Relaxed structures: TiNbAlC

One point defect at a time was put into TiNbAlC: C vacancy (next to 6 Ti); Nb vacancy; Ti interstitial. The perfect cell has 32 atoms. Its lattice was held, and the atoms relaxed.

A neutral C vacancy (next to 6 Ti) in TiNbAlC (P-3m1), 32-atom cell, relaxed in r2SCAN (VASP):
{"group": "P-3m1", "cell": {"a": 6.16, "c": 13.86}, "sites": [["Al", "2d", "1/3", "2/3", 0.7526], ["Al", "6i", 0.1669, 0.3339, 0.2461], ["C", "1b", 0, 0, 0.5], ["C", "3e", 0, 0.5, 0], ["C", "3f", 0, 0.5, 0.5], ["Nb", "2d", "1/3", "2/3", 0.4099], ["Nb", "6i", 0.1666, 0.3332, 0.5909], ["Ti", "2d", "1/3", "2/3", 0.0828], ["Ti", "6i", 0.1728, 0.3456, 0.9149]]}

A neutral Nb vacancy in TiNbAlC (P-3m1), 32-atom cell, relaxed in r2SCAN (VASP):
{"group": "P3m1", "cell": {"a": 6.16, "c": 13.86}, "sites": [["Al", "1a", 0, 0, 0.7531], ["Al", "1b", "1/3", "2/3", 0.2485], ["Al", "3d", 0.3328, 0.1664, 0.2477], ["Al", "3d", 0.5016, 0.0032, 0.7533], ["C", "1c", "2/3", "1/3", 0.4989], ["C", "1c", "2/3", "1/3", 0.9996], ["C", "3d", 0.1671, 0.3342, 0.9998], ["C", "3d", 0.1696, 0.3391, 0.499], ["Nb", "1b", "1/3", "2/3", 0.595], ["Nb", "3d", 0.0048, 0.5024, 0.4131], ["Nb", "3d", 0.3291, 0.1645, 0.5868], ["Ti", "1a", 0, 0, 0.0816], ["Ti", "1b", "1/3", "2/3", 0.9157], ["Ti", "3d", 0.0001, 0.5, 0.0825], ["Ti", "3d", 0.3342, 0.1671, 0.9171]]}

A neutral Nb vacancy in TiNbAlC (P-3m1), 32-atom cell, relaxed in PBEsol (VASP):
{"group": "P3m1", "cell": {"a": 6.129, "c": 13.769}, "sites": [["Al", "1a", 0, 0, 0.7536], ["Al", "1b", "1/3", "2/3", 0.2482], ["Al", "3d", 0.3322, 0.1661, 0.2476], ["Al", "3d", 0.501, 0.0021, 0.7536], ["C", "1c", "2/3", "1/3", 0.4994], ["C", "1c", "2/3", "1/3", 0.9997], ["C", "3d", 0.167, 0.3341, 0.9998], ["C", "3d", 0.1686, 0.3371, 0.4986], ["Nb", "1b", "1/3", "2/3", 0.594], ["Nb", "3d", 0.0043, 0.5022, 0.4133], ["Nb", "3d", 0.3292, 0.1646, 0.5867], ["Ti", "1a", 0, 0, 0.0813], ["Ti", "1b", "1/3", "2/3", 0.9164], ["Ti", "3d", 0.0002, 0.5001, 0.0821], ["Ti", "3d", 0.3342, 0.1671, 0.9175]]}

A neutral Ti interstitial in TiNbAlC (P-3m1), 32-atom cell, relaxed in r2SCAN (VASP):
33
Lattice="3.0798 -5.3344 0 3.0798 5.3344 0 0 0 13.8605" pbc="T T T"
C 4.545 -2.602 0.029
C 6.087 0.046 0.036
C 4.513 2.704 0.048
C 3.002 0.052 0.052
Ti 3.013 -3.5 1.146
Ti 1.464 -0.853 1.247
Ti 4.563 -0.818 1.216
Ti 2.947 1.818 1.218
Al 3.614 -2.213 3.516
Al 3.053 0.093 3.452
Nb 0.637 0.603 3.52
Al 4.635 1.87 3.528
Al 2.918 3.556 3.486
Nb 1.45 -0.856 5.705
Nb 4.559 -0.807 5.735
Nb 2.94 1.834 5.742
Ti 2.991 -3.5 5.872
C 4.519 -2.6 7.006
C 2.982 0.051 7.003
C 6.082 0.057 7.017
C 4.508 2.697 7.011
Nb 2.979 -1.726 8.25
Nb 1.446 0.938 8.26
Nb 4.517 0.936 8.257
Nb 2.983 3.605 8.257
Al 2.985 -3.501 10.512
Al 1.452 -0.838 10.511
Al 4.516 -0.847 10.512
Al 2.993 1.83 10.512
Ti 2.988 -1.719 12.777
Ti 1.465 0.93 12.759
Ti 4.527 0.932 12.763
Ti 3 3.606 12.769

A neutral Ti interstitial in TiNbAlC (P-3m1), 32-atom cell, relaxed in PBEsol (VASP):
33
Lattice="3.0645 -5.3079 0 3.0645 5.3079 0 0 0 13.7688" pbc="T T T"
C 4.524 -2.588 0.031
C 6.06 0.046 0.041
C 2.987 0.052 0.055
C 4.492 2.691 0.051
Ti 3.001 -3.482 1.139
Ti 1.457 -0.846 1.235
Ti 4.541 -0.815 1.202
Ti 2.937 1.812 1.202
Al 3.032 0.093 3.423
Al 3.6 -2.204 3.497
Nb 0.627 0.596 3.496
Al 4.609 1.865 3.499
Al 2.901 3.542 3.456
Nb 1.442 -0.853 5.673
Nb 4.534 -0.804 5.705
Nb 2.924 1.824 5.707
Ti 2.975 -3.484 5.833
C 4.495 -2.588 6.959
C 2.966 0.049 6.953
C 6.054 0.056 6.966
C 4.486 2.683 6.959
Nb 2.963 -1.719 8.188
Nb 1.439 0.934 8.197
Nb 4.495 0.93 8.194
Nb 2.969 3.587 8.195
Al 2.971 -3.485 10.448
Al 1.444 -0.833 10.446
Al 4.495 -0.843 10.447
Al 2.979 1.822 10.448
Ti 2.973 -1.711 12.7
Ti 1.459 0.928 12.683
Ti 4.507 0.927 12.687
Ti 2.986 3.589 12.69
